Relaxed structures: Zn3Se2Te

In Zn3Se2Te, every Zn atom was replaced by Mg or Cd. Each began in the structure of Zn3Se2Te, and the atoms and the lattice relaxed within its symmetry.

Zn3Se2Te (I-4m2), relaxed in SCAN (GPAW):
{"group": "I-4m2", "cell": {"a": 4.102, "c": 17.286}, "sites": [["Se", "4f", 0, 0.5, 0.079], ["Te", "2d", 0, 0.5, 0.75], ["Zn", "2b", 0, 0, 0.5], ["Zn", "4e", 0, 0, 0.1586]]}

Zn3Se2Te (I-4m2), relaxed in vdW-DF-C09 (SIESTA):
{"group": "I-4m2", "cell": {"a": 4.15, "c": 17.437}, "sites": [["Se", "4f", 0, 0.5, 0.0786], ["Te", "2d", 0, 0.5, 0.75], ["Zn", "2b", 0, 0, 0.5], ["Zn", "4e", 0, 0, 0.1577]]}

Mg3Se2Te (I-4m2), relaxed in SCAN (GPAW):
{"group": "I-4m2", "cell": {"a": 4.332, "c": 18.209}, "sites": [["Mg", "2b", 0, 0, 0.5], ["Mg", "4e", 0, 0, 0.1564], ["Se", "4f", 0, 0.5, 0.0778], ["Te", "2d", 0, 0.5, 0.75]]}

Mg3Se2Te (I-4m2), relaxed in vdW-DF-C09 (SIESTA):
{"group": "I-4m2", "cell": {"a": 4.36, "c": 18.304}, "sites": [["Mg", "2b", 0, 0, 0.5], ["Mg", "4e", 0, 0, 0.1568], ["Se", "4f", 0, 0.5, 0.078], ["Te", "2d", 0, 0.5, 0.75]]}

Cd3Se2Te (I-4m2), relaxed in PBEsol (VASP):
{"group": "I-4m2", "cell": {"a": 4.413, "c": 18.578}, "sites": [["Cd", "2b", 0, 0, 0.5], ["Cd", "4e", 0, 0, 0.1586], ["Se", "4f", 0, 0.5, 0.0791], ["Te", "2d", 0, 0.5, 0.75]]}

Cd3Se2Te (I-4m2), relaxed in SCAN (GPAW):
{"group": "I-4m2", "cell": {"a": 4.426, "c": 18.624}, "sites": [["Cd", "2b", 0, 0, 0.5], ["Cd", "4e", 0, 0, 0.1589], ["Se", "4f", 0, 0.5, 0.0792], ["Te", "2d", 0, 0.5, 0.75]]}

Cd3Se2Te (I-4m2), relaxed in vdW-DF-C09 (SIESTA):
{"group": "I-4m2", "cell": {"a": 4.431, "c": 18.614}, "sites": [["Cd", "2b", 0, 0, 0.5], ["Cd", "4e", 0, 0, 0.1583], ["Se", "4f", 0, 0.5, 0.0789], ["Te", "2d", 0, 0.5, 0.75]]}
